Tetragonal LaInBi from first principles

The starting structure is that of LaGe2 (I4_1/amd), with Ge replaced by equal parts of In and Bi in one ordered arrangement.

The geometry is from PBE (420 eV cutoff) under symmetry constraints. Values from the machine-learned potential SevenNet-0 and r2SCAN+rVV10 follow a separate relaxation.

Computing times, on virtual CPUs of a shared Intel Xeon (Granite Rapids) server
Method | k-points | One run
PBE | 9×9×9 | 2.5 min on 1 CPU
r2SCAN+rVV10 | 9×9×9 | 1.7 min on 2 CPUs
SevenNet-0 | n/a | under 1 s on 1 CPU
One run is the wall time to compute the 6-atom cell from scratch, at fixed geometry with those k-points, plus any analysis of its bands, orbitals and charges, which differs between methods.

A machine-learned potential finds that this structure, once disturbed, distorts and gains at least 90 meV per atom. The density of states is a broadened average over interpolated bands, and can be 20% or more from the value at the Fermi level itself.

The crystal is tetragonal (I41md). Its primitive cell in extended XYZ format, in Å:
6
Lattice="0 -4.428 0 -4.428 0 0 2.214 -2.214 -10.1978" pbc="T T T"
In 0 -4.428 -3.517
In -2.214 -4.428 -8.615
La -2.214 -4.428 -0.084
La -2.214 -2.214 -5.183
Bi 0 -2.214 -1.498
Bi 0 -4.428 -6.597

Property | PBE | SevenNet-0 | r2SCAN+rVV10
Formation energy (eV/atom) | −0.483 | −0.509 | −0.613
Volume per atom (Å³) | 33.32 | 33.96 | 32.26
Density of states at E_F (states/eV per atom) | 0.54 | n/a | 0.44

It has no band gap in PBE.

At 0 K, SevenNet-0 finds it unstable, with imaginary vibration at the zone centre (down to 26i cm⁻¹).